Computed properties of RbCuScF6 (P312)

This crystal was modelled from RbCuAlF6 (P312) by replacing Al by Sc.

Method
Structure relaxed by r2SCAN in the program VASP. Relaxed separately: PBEsol (GPAW) and the machine-learned potential SevenNet-l3i5.

Computing times, on virtual CPUs of a shared Intel Xeon server
Method | k-points | One run
r2SCAN (VASP) | 7×7×5 | not given
PBEsol (GPAW) | 7×7×5 | 2.2 min on 4 CPUs
rSCAN (GPAW) | 7×7×5 | 2.1 min on 8 CPUs
MS-B86bl (VASP) | 7×7×5 | not given
HSE06 (VASP) | 4×4×3 | not given
SevenNet-l3i5 | n/a | under 1 s on 1 CPU
PBEsol+DMFT (w2dynamics) | 8×8×6 | not given
One run is the wall time to compute the 9-atom cell from scratch, at fixed geometry with those k-points, plus any analysis of its bands, orbitals and charges, which differs between methods. DMFT's k-points and times are for primitive cells, which can have fewer atoms, and one run covers its bands and all the iterations of its loop.

A machine-learned potential finds that this structure, once disturbed, distorts and gains at least 19 meV per atom. Optical values are for the mean permittivity over polarisations, from direct transitions, broadened by 0.1 eV or more, and lack excitons, local fields and phonons. They have a k-mesh of their own (10×10×8), which can leave them a few per cent off. In tests on transparent crystals, the index at 589 nm was typically 11% too high in PBEsol and 6% too high in r2SCAN. Where d or f shells are partly filled, semilocal DFT can put their empty levels several eV too low, or make an insulator a metal, and the spectrum is then far off. In tests on known crystals, the index and extinction at 193 nm were typically 0.1 off, and at times 0.6. The spins were started parallel, and another order may lie lower.

Structure
The crystal is trigonal (P312). Its primitive cell in POSCAR format:
RbCuScF6
1.0
5.4345 0 0
-2.7173 4.7064 0
0 0 6.0197
F Sc Cu Rb
6 1 1 1
Direct
0.3821 0.9999 0.6859
0.0001 0.3822 0.6859
0.6178 0.6179 0.6859
0.0001 0.6179 0.3141
0.6178 0.9999 0.3141
0.3821 0.3822 0.3141
0.6667 0.3333 0.5
0.3333 0.6667 0.5
0 0 0

Stability
At 0 K, SevenNet-l3i5 finds it unstable, with imaginary vibration at the zone centre (down to 175i cm⁻¹).

Properties
Property | Method and value
Formation energy (eV/atom) | r2SCAN gives −3.143, PBEsol gives −2.857, SevenNet-l3i5 gives −2.928
Spin moment per atom (μB) | r2SCAN gives 0.11, PBEsol gives 0.11
Volume per atom (Å³) | r2SCAN gives 17.11, PBEsol gives 17.05, SevenNet-l3i5 gives 17.84
Reflectance at 589 nm (%) | r2SCAN gives 3.7, PBEsol gives 4.7
Refractive index at 589 nm | r2SCAN gives 1.48, PBEsol gives 1.56
Extinction coefficient at 193 nm | r2SCAN gives 0.07, PBEsol gives 0.04

It has no band gap in r2SCAN, and the states at the Fermi level are mainly Cu d. Dynamical mean-field theory (PBEsol+DMFT in w2dynamics; U = 9.4 eV and J = 0.98 eV on Cu d; a static U of 12 eV on F p) describes the paramagnet at 600 K. Such results depend on U and J, and a gap is typically 0.6 eV off. The paramagnet is an insulator, whose states are 72% Cu d just below the gap and 93% just above. It has a gap of about 6.4 eV and unscreened d moments of up to 1.0 μB.